Relaxed structures: Ag2Cu3

Films of Ag2Cu3 were cut with (0001) or (10-11) faces. Each has the bulk's composition, and bare surfaces. The in-plane lattice was held at the bulk's, and all atoms relaxed.

The (0001) surface of Ag2Cu3 (R-3m), 10.7 Å film, relaxed in r2SCAN:
5
Lattice="2.7338 0 0 -1.3669 2.3675 0 0 0 21.2577" pbc="T T F"
Ag 0 0 6.516
Cu 1.367 0.789 8.711
Cu 0 1.578 10.629
Cu 0 0 12.547
Ag 1.367 0.789 14.741

The (0001) surface of Ag2Cu3 (R-3m), 10.7 Å film, relaxed in PBEsol:
5
Lattice="2.7134 0 0 -1.3567 2.3499 0 0 0 21.2577" pbc="T T F"
Ag 0 0 6.533
Cu 1.357 0.783 8.709
Cu 0 1.567 10.629
Cu 0 0 12.549
Ag 1.357 0.783 14.724
